Relaxed structures: Y6ScInN8

A uniaxial stress strained Y6ScInN8 along [001]. Positive strain is tensile. Indices refer to the conventional cell of the ordered crystal (C2/m). On the hexagonal axes of the simpler crystal in which Sc and In aren't told apart, [001] is of the type <10-10>. The atoms and the rest of the lattice relaxed, so that the only stress is the imposed one.

Y6ScInN8 (C2/m), relaxed in LDA (VASP):
{"group": "C2/m", "cell": {"a": 21.893, "b": 3.367, "c": 5.843, "beta": 95.4}, "sites": [["In", "2a", 0, 0, 0], ["N", "4i", 0.0589, 0, 0.6724], ["N", "4i", 0.0594, 0.5, 0.193], ["N", "4i", 0.1851, 0, 0.0582], ["N", "4i", 0.1864, 0.5, 0.5628], ["Sc", "2d", 0, 0.5, 0.5], ["Y", "4i", 0.121, 0.5, 0.8719], ["Y", "4i", 0.1215, 0, 0.3719], ["Y", "4i", 0.2498, 0, 0.75]]}

Y6ScInN8 (C2/m), -2.4% uniaxial strain along [001], relaxed in LDA (VASP):
{"group": "C2/m", "cell": {"a": 22.008, "b": 3.388, "c": 5.703, "beta": 95.18}, "sites": [["In", "2a", 0, 0, 0], ["N", "4i", 0.0585, 0, 0.6768], ["N", "4i", 0.0598, 0.5, 0.1972], ["N", "4i", 0.185, 0, 0.0595], ["N", "4i", 0.1866, 0.5, 0.5648], ["Sc", "2d", 0, 0.5, 0.5], ["Y", "4i", 0.1212, 0.5, 0.8739], ["Y", "4i", 0.1214, 0, 0.3737], ["Y", "4i", 0.2498, 0, 0.7499]]}

Y6ScInN8 (C2/m), -1.2% uniaxial strain along [001], relaxed in LDA (VASP):
{"group": "C2/m", "cell": {"a": 21.948, "b": 3.378, "c": 5.773, "beta": 95.26}, "sites": [["In", "2a", 0, 0, 0], ["N", "4i", 0.0587, 0, 0.6747], ["N", "4i", 0.0596, 0.5, 0.1951], ["N", "4i", 0.185, 0, 0.0588], ["N", "4i", 0.1865, 0.5, 0.5638], ["Sc", "2d", 0, 0.5, 0.5], ["Y", "4i", 0.1211, 0.5, 0.8729], ["Y", "4i", 0.1215, 0, 0.3728], ["Y", "4i", 0.2498, 0, 0.7499]]}

Y6ScInN8 (C2/m), +1.2% uniaxial strain along [001], relaxed in LDA (VASP):
{"group": "C2/m", "cell": {"a": 21.843, "b": 3.358, "c": 5.913, "beta": 95.59}, "sites": [["In", "2a", 0, 0, 0], ["N", "4i", 0.0591, 0, 0.6701], ["N", "4i", 0.0592, 0.5, 0.1908], ["N", "4i", 0.1851, 0, 0.0575], ["N", "4i", 0.1864, 0.5, 0.5619], ["Sc", "2d", 0, 0.5, 0.5], ["Y", "4i", 0.1209, 0.5, 0.8709], ["Y", "4i", 0.1215, 0, 0.371], ["Y", "4i", 0.2498, 0, 0.75]]}

Y6ScInN8 (C2/m), +2.4% uniaxial strain along [001], relaxed in LDA (VASP):
{"group": "C2/m", "cell": {"a": 21.798, "b": 3.349, "c": 5.983, "beta": 95.83}, "sites": [["In", "2a", 0, 0, 0], ["N", "4i", 0.0591, 0.5, 0.1886], ["N", "4i", 0.0593, 0, 0.6677], ["N", "4i", 0.1851, 0, 0.0568], ["N", "4i", 0.1864, 0.5, 0.5609], ["Sc", "2d", 0, 0.5, 0.5], ["Y", "4i", 0.1208, 0.5, 0.87], ["Y", "4i", 0.1215, 0, 0.3704], ["Y", "4i", 0.2498, 0, 0.75]]}

Y6ScInN8 (C2/m), +2.4% uniaxial strain along [001], relaxed in r2SCAN (VASP):
{"group": "C2/m", "cell": {"a": 22.171, "b": 3.397, "c": 6.07, "beta": 95.93}, "sites": [["In", "2a", 0, 0, 0], ["N", "4i", 0.0591, 0.5, 0.1874], ["N", "4i", 0.0594, 0, 0.6692], ["N", "4i", 0.1853, 0, 0.0575], ["N", "4i", 0.1863, 0.5, 0.5606], ["Sc", "2d", 0, 0.5, 0.5], ["Y", "4i", 0.1211, 0.5, 0.8702], ["Y", "4i", 0.1217, 0, 0.3707], ["Y", "4i", 0.2499, 0, 0.75]]}

Y6ScInN8 (C2/m), +2.4% uniaxial strain along [001], other dimensions held, relaxed in LDA (VASP):
{"group": "C2/m", "cell": {"a": 21.898, "b": 3.367, "c": 5.983, "beta": 95.53}, "sites": [["In", "2a", 0, 0, 0], ["N", "4i", 0.0593, 0.5, 0.1897], ["N", "4i", 0.0593, 0, 0.6689], ["N", "4i", 0.1851, 0, 0.0571], ["N", "4i", 0.1864, 0.5, 0.5614], ["Sc", "2d", 0, 0.5, 0.5], ["Y", "4i", 0.1209, 0.5, 0.8705], ["Y", "4i", 0.1215, 0, 0.3708], ["Y", "4i", 0.2498, 0, 0.75]]}
